Relaxed structures: Sr2RuSnO6

In Sr2RuSnO6, every Ru atom was replaced by Ti, Nb, Ta or Ir. Each began in the structure of Sr2RuSnO6, and the atoms and the lattice relaxed within its symmetry.

Sr2NbSnO6 (P4/mmm), unstable to distortion according to a learned potential, relaxed in PBEsol (VASP):
{"group": "P4/mmm", "cell": {"a": 4.052, "c": 8.15}, "sites": [["Nb", "1b", 0, 0, 0.5], ["O", "2e", 0, 0.5, 0.5], ["O", "2f", 0, 0.5, 0], ["O", "2g", 0, 0, 0.2548], ["Sn", "1a", 0, 0, 0], ["Sr", "2h", 0.5, 0.5, 0.2504]]}
